Relaxed structures: Al2O3

In Al2O3, one O atom in 21 (site 2 of 3) was replaced by N, P or Cl. All runs used one cell of 35 atoms, in which the atoms and the lattice relaxed.

N substituting for O (site 2 of 3) in Al2O3 (R3m), 1 in 21, spin-polarized, relaxed in PBEsol (VASP):
35
Lattice="-3.0696 -3.51 -5.7982 4.5374 -0.8536 -5.7776 1.5052 -4.3348 5.7819" pbc="T T T"
O 1.529 -4.326 -8.184
Al 2.973 -6.955 -6.25
O 1.444 -6.11 -6.285
Al 1.479 -4.358 -6.263
O -0.051 -3.508 -6.303
O 2.995 -3.497 -6.275
Al 2.991 -1.745 -6.288
Al -1.559 -4.382 -6.238
N 3.178 -1.625 -4.372
O 3.016 -6.926 -4.329
O -1.517 -4.361 -4.329
O 1.478 -4.347 -4.327
Al 1.487 -7.822 -3.365
Al -0.045 -5.241 -3.359
Al 3.005 -5.202 -3.366
Al 4.548 -2.571 -3.352
Al 1.419 -2.653 -3.3
Al -1.546 -2.626 -3.348
O 1.469 -6.098 -2.455
O 2.988 -3.443 -2.461
O -1.568 -6.11 -2.438
O 4.524 -6.074 -2.433
O -0.037 -3.501 -2.423
O 1.499 -0.891 -2.445
O 2.968 -5.203 -0.553
Al 1.472 -6.097 -0.482
O -0.044 -5.24 -0.511
O 1.479 -2.614 -0.502
Al -0.03 -3.494 -0.438
Al 3.001 -3.467 -0.435
O 1.498 -6.094 1.452
O 0.003 -3.503 1.467
O 2.998 -3.447 1.467
Al 1.502 -4.341 2.419
O 1.496 -4.344 5.279

P substituting for O (site 2 of 3) in Al2O3 (R3m), 1 in 21, spin-polarized, relaxed in PBEsol (VASP):
{"group": "R3", "cell": {"a": 8.141, "c": 17.633}, "sites": [["Al", "3a", 0, 0, 0.3371], ["Al", "3a", 0, 0, 0.8555], ["Al", "9b", 0.0383, 0.2362, 0.0046], ["Al", "9b", 0.0581, 0.2461, 0.503], ["Al", "9b", 0.098, 0.7023, 0.3349], ["Al", "9b", 0.1413, 0.7091, 0.836], ["O", "3a", 0, 0, 0.173], ["O", "3a", 0, 0, 0.9554], ["O", "9b", 0.0488, 0.2329, 0.3903], ["O", "9b", 0.0527, 0.4757, 0.2766], ["O", "9b", 0.0554, 0.237, 0.8344], ["O", "9b", 0.1416, 0.6961, 0.7269], ["O", "9b", 0.152, 0.7245, 0.1729], ["O", "9b", 0.1549, 0.725, 0.9485], ["P", "3a", 0, 0, 0.7164]]}

Cl substituting for O (site 2 of 3) in Al2O3 (R3m), 1 in 21, relaxed in PBEsol (VASP):
{"group": "R3", "cell": {"a": 8.051, "c": 17.98}, "sites": [["Al", "3a", 0, 0, 0.2908], ["Al", "3a", 0, 0, 0.7643], ["Al", "9b", 0.0441, 0.2434, 0.4345], ["Al", "9b", 0.0478, 0.239, 0.929], ["Al", "9b", 0.1249, 0.7179, 0.7539], ["Al", "9b", 0.1442, 0.7167, 0.2586], ["Cl", "3a", 0, 0, 0.1588], ["O", "3a", 0, 0, 0.3882], ["O", "3a", 0, 0, 0.5969], ["O", "9b", 0.0467, 0.2338, 0.2696], ["O", "9b", 0.0483, 0.2396, 0.0442], ["O", "9b", 0.0489, 0.2374, 0.8196], ["O", "9b", 0.1379, 0.7136, 0.1523], ["O", "9b", 0.1415, 0.7144, 0.6013], ["O", "9b", 0.1529, 0.7224, 0.3776]]}
